Relaxed structures: HfTi2C2N

One point defect at a time was put into HfTi2C2N: C vacancy (next to 4 Hf and 2 Ti); H interstitial. The perfect cell has 30 atoms. Its lattice was held, and the atoms relaxed.

A neutral C vacancy (next to 4 Hf and 2 Ti) in HfTi2C2N (I4mm), 30-atom cell, relaxed in r2SCAN:
{"group": "I4", "cell": {"a": 7.013, "c": 13.149}, "sites": [["C", "2a", 0, 0, 0.7047], ["C", "8c", 0.0968, 0.6976, 0.5313], ["C", "8c", 0.0988, 0.7025, 0.2051], ["Hf", "2a", 0, 0, 0.5314], ["Hf", "8c", 0.1033, 0.6962, 0.0328], ["N", "2a", 0, 0, 0.3633], ["N", "8c", 0.0987, 0.7042, 0.8633], ["Ti", "2a", 0, 0, 0.2158], ["Ti", "2a", 0, 0, 0.8535], ["Ti", "8c", 0.1039, 0.696, 0.7034], ["Ti", "8c", 0.1083, 0.6936, 0.364]]}

A neutral C vacancy (next to 4 Hf and 2 Ti) in HfTi2C2N (I4mm), 30-atom cell, relaxed in PBEsol:
{"group": "I4", "cell": {"a": 6.962, "c": 13.063}, "sites": [["C", "2a", 0, 0, 0.7045], ["C", "8c", 0.0963, 0.6975, 0.5315], ["C", "8c", 0.0988, 0.7025, 0.205], ["Hf", "2a", 0, 0, 0.5313], ["Hf", "8c", 0.103, 0.6972, 0.0326], ["N", "2a", 0, 0, 0.3633], ["N", "8c", 0.0989, 0.7039, 0.8632], ["Ti", "2a", 0, 0, 0.2154], ["Ti", "2a", 0, 0, 0.854], ["Ti", "8c", 0.1036, 0.6962, 0.7033], ["Ti", "8c", 0.1074, 0.6939, 0.3643]]}

A neutral H interstitial in HfTi2C2N (I4mm), 30-atom cell, relaxed in r2SCAN:
31
Lattice="3.1364 6.2728 0 6.2728 -3.1364 0 -1.5682 4.7046 -6.5745" pbc="T T T"
H 3.131 4.066 -6.082
C 4.699 1.574 -4.354
Hf -0.002 3.144 -4.369
Hf 6.264 3.144 -4.373
C 1.564 4.709 -4.355
C 4.7 4.708 -4.36
Hf 3.131 6.272 -4.39
Hf 6.27 6.277 -4.359
C 4.698 7.844 -4.354
Hf 3.133 3.12 -4.297
C 1.566 7.848 -4.346
Ti 1.523 1.573 -2.157
Ti 4.711 4.718 -2.152
Ti 7.834 4.693 -2.191
Ti 1.571 4.756 -2.158
N 3.123 0.006 -2.142
N 6.272 0.01 -2.142
Ti 4.724 1.549 -2.14
N 3.138 3.139 -2.137
N 6.275 3.149 -2.14
N 3.124 6.289 -2.144
C 4.697 -1.617 -0.082
Ti 3.027 0.058 -0.081
Ti 6.376 0.057 -0.076
C 1.564 1.584 -0.074
C 4.699 1.589 -0.076
C 7.848 1.579 -0.071
Ti 3.153 3.151 -0.064
C 4.693 4.716 -0.071
Ti 6.247 3.141 -0.041
Ti 3.13 6.263 -0.038

A neutral H interstitial in HfTi2C2N (I4mm), 30-atom cell, relaxed in PBEsol:
31
Lattice="3.1133 6.2266 0 6.2266 -3.1133 0 -1.5567 4.67 -6.5316" pbc="T T T"
H 3.108 4.074 -6.011
Hf 3.108 6.226 -4.355
C 4.666 1.56 -4.329
Hf -0.003 3.118 -4.34
Hf 3.109 3.095 -4.272
Hf 6.22 3.119 -4.343
C 1.553 4.672 -4.333
C 4.664 4.672 -4.336
Hf 6.224 6.229 -4.332
C 1.554 7.788 -4.325
C 4.663 7.784 -4.331
Ti 7.775 4.664 -2.175
N 3.1 0.005 -2.13
N 6.228 0.01 -2.13
Ti 4.686 1.542 -2.133
Ti 1.521 1.56 -2.147
N 3.114 3.114 -2.12
N 6.227 3.125 -2.125
Ti 1.558 4.711 -2.146
Ti 4.672 4.68 -2.142
N 3.102 6.241 -2.129
C 4.663 -1.593 -0.077
Ti 3.012 0.048 -0.08
Ti 6.32 0.051 -0.076
C 1.551 1.571 -0.072
C 4.665 1.573 -0.074
C 7.791 1.57 -0.07
Ti 3.126 3.124 -0.059
C 4.658 4.679 -0.07
Ti 6.204 3.116 -0.042
Ti 3.109 6.221 -0.04
